Relaxed structures: Ni2CuAl

In Ni2CuAl, a fraction x of the Ni atoms was replaced by Rh. Every composition used one cell of 8 atoms with 4 of these sites, and the atoms and the lattice relaxed.

Rh2CuAl (Pmm2), relaxed in PBEsol (VASP):
{"group": "Pmm2", "cell": {"a": 2.724, "b": 3.646, "c": 5.271}, "sites": [["Al", "1a", 0, 0, 0.5006], ["Cu", "1d", 0.5, 0.5, 0.2455], ["Rh", "1a", 0, 0, 0.0144], ["Rh", "1d", 0.5, 0.5, 0.7395]]}
